Crystal record: Dy2V12Co5 (R-3m)

The starting structure is that of Ce2Fe12Co5 (R-3m), with Ce replaced by Dy, and Fe replaced by V.

VASP relaxed the atoms and the lattice in PBE, with PBE PAW potentials (V_pv, Co, Dy_3), a 520 eV cutoff, Gaussian smearing of 0.1 eV and 4×4×4 k-points along the computed cell's own vectors. The spins are collinear and spin–orbit coupling is left out, so no moment has an orbital part. An atom's moment is the part within a sphere round it, so the atoms' moments needn't add up to the cell's. In a test, such moments on V to Ni lay typically 0.2 to 0.4 μB from measured ordered moments. In a test, a search of spin orders like the one below ended with antiparallel spins for three in four known antiferromagnets, and with parallel ones for seven in eight ferromagnets.

Computing times, on virtual CPUs of a shared server
Method | k-points | Work | Runs | Total CPU time
PBE (VASP) | 4×4×4 | 1 cell of 19 atoms, relaxed | 7 | 3.2 h
A total includes any relaxation, mostly from another method's geometry, and further runs for band edges, spin states, other properties or references, whose cells and meshes can differ.

The 4f electrons of Dy are frozen in the core, as in Dy³⁺, so no computed moment includes theirs. By Hund's rules the free ion has 10 μB, from spin and orbit together, and a crystal's field can lower that. The PBE formation energy is against the pure elements, each relaxed by the same method, and has no fitted corrections. In a test on known compounds, such values lay typically 0.05 eV per atom from measured enthalpies, and over 0.18 in one case of ten.

Property | Method and value
Net spin moment of the 19-atom cell, without the 4f electrons of Dy | PBE gives 2.35 μB
Formation energy | PBE gives 0.077 eV/atom
Volume | PBE gives 14.59 Å³ per atom

In PBE the state given has parallel spins, and no gap or one of under 0.1 eV. Its spins started with sizes of 2.5 μB on V and 2.5 μB on Co. The crystal was first relaxed from a start with parallel spins, and one other pattern of signs was then tried at that geometry. The first state is the one given. The other had antiparallel spins that cancel, and lay 27 meV per atom of Co above it. An order that wasn't tried may lie lower. The relaxation kept the symmetry of the atoms and their starting spins. Any distortions of under 0.02 Å were then averaged out.

As the formation energy is positive, the crystal is unstable against its elements in this method.

The crystal is trigonal (R-3m). Its 19-atom cell in POSCAR format:
Dy2V12Co5
1.0
4.3982 2.5393 4.137
-4.3982 2.5393 4.137
0 -5.0786 4.137
V Co Dy
12 5 2
Direct
0.3057 0 0.6943
0.6943 0.3057 0
0 0.6943 0.3057
0.3057 0.6943 0
0 0.3057 0.6943
0.6943 0 0.3057
0.3262 0.8588 0.3262
0.3262 0.3262 0.8588
0.8588 0.3262 0.3262
0.6738 0.1412 0.6738
0.6738 0.6738 0.1412
0.1412 0.6738 0.6738
0 0.5 0
0 0 0.5
0.5 0 0
0.9052 0.9052 0.9052
0.0948 0.0948 0.0948
0.6544 0.6544 0.6544
0.3456 0.3456 0.3456

Spin moments in μB, without the 4f electrons of Dy, in the same order of atoms:
PBE: 0.13 0.13 0.13 0.13 0.13 0.13 −0.14 −0.14 −0.14 −0.14 −0.14 −0.14 0.09 0.09 0.09 1.10 1.10 0.00 0.00